Fe3Ni3O8 (Imm2)

The starting structure is that of Fe3O4 (Fd-3m), with half of the Fe replaced by Ni in one ordered arrangement.

How was it computed?
We optimised the atoms and lattice with plane-wave PBEsol in Quantum ESPRESSO, keeping the symmetry. For comparison we relaxed it with the machine-learned potential MACE-MPA-0.

Computing times, on virtual CPUs of a shared server
Method | k-points | One run
PBEsol (Quantum ESPRESSO) | 8×8×8 | 11 min on 16 CPUs
MACE-MPA-0 | n/a | under 1 s on 1 CPU
One run is the wall time to compute the 14-atom cell from scratch, at fixed geometry with those k-points, plus any analysis of its bands, orbitals and charges, which differs between methods.

PBEsol often misses the gap of magnetic compounds like this one. The spins were started parallel, and another order may lie lower. The k-mesh alone can make changes of about 3% in the density of states, so its trend here is hardly resolved.

What does the calculation predict?
Volume per atom (Å³): MACE-MPA-0 gives 10.98
Bulk modulus (GPa): MACE-MPA-0 gives 154

What is known of its stability?
At 0 K, MACE-MPA-0 finds no imaginary vibration at the zone centre.

Where are the atoms?
The crystal is orthorhombic (Imm2). Its primitive cell in POSCAR format:
Fe3Ni3O8
1.0
4.0737 -2.8036 2.8724
4.0737 2.8036 -2.8724
-4.0737 2.8036 2.8724
O Fe Ni
8 3 3
Direct
0.3624 0.6317 0.7307
0.3421 0.1185 0.2236
0.8947 0.1298 0.2351
0.901 0.6317 0.2693
0.8947 0.6595 0.7649
0.3586 0.6253 0.2667
0.8949 0.1185 0.7764
0.3586 0.0918 0.7333
0.4936 0.4936 0
0.123 0.871 0.748
0.123 0.375 0.252
0.627 0.8754 0.7516
0.7526 0.2526 0.5
0.1238 0.8754 0.2484